Relaxed structures: VSeTe

Sheets with different numbers of (0001) layers were taken from layered VSeTe, stacked as in the bulk. Indices refer to the conventional cell of the ordered crystal (P-3m1). Each sheet stands free in vacuum, and its atoms and in-plane lattice relaxed.

A sheet of VSeTe (P-3m1), 1 layer, spin-polarized, relaxed in PBE+D3(BJ) (GPAW):
3
Lattice="3.4201 0 0 -1.71 2.9619 0 0 0 16.334" pbc="T T F"
Te 0 1.975 6.492
V 1.71 0.987 8.337
Se 0 1.975 9.847

A sheet of VSeTe (P-3m1), 2 layers, spin-polarized, relaxed in PBE+D3(BJ) (GPAW):
6
Lattice="3.4143 0 0 -1.7071 2.9568 0 0 0 22.6148" pbc="T T F"
Te 0 1.971 6.483
V 1.707 0.986 8.327
Se 0 1.971 9.825
Se 1.707 0.986 12.79
V 0 1.971 14.288
Te 1.707 0.986 16.132

A sheet of VSeTe (P-3m1), 3 layers, spin-polarized, relaxed in PBE+D3(BJ) (GPAW):
9
Lattice="3.4143 0 0 -1.7071 2.9569 0 0 0 29.2477" pbc="T T F"
Te 0 1.971 6.477
V 1.707 0.986 8.321
Se 0 1.971 9.819
Se 1.707 0.986 12.778
V 0 1.971 14.276
Te 1.707 0.986 16.116
Te 0 1.971 19.426
V 1.707 0.986 21.267
Se 0 1.971 22.78

A sheet of VSeTe (P-3m1), 4 layers, spin-polarized, relaxed in PBE+D3(BJ) (GPAW):
12
Lattice="3.4131 0 0 -1.7066 2.9558 0 0 0 35.5285" pbc="T T F"
Te 0 1.971 6.477
V 1.707 0.985 8.322
Se 0 1.971 9.819
Se 1.707 0.985 12.778
V 0 1.971 14.275
Te 1.707 0.985 16.115
Te 0 1.971 19.413
V 1.707 0.985 21.253
Se 0 1.971 22.751
Se 1.707 0.985 25.709
V 0 1.971 27.207
Te 1.707 0.985 29.051
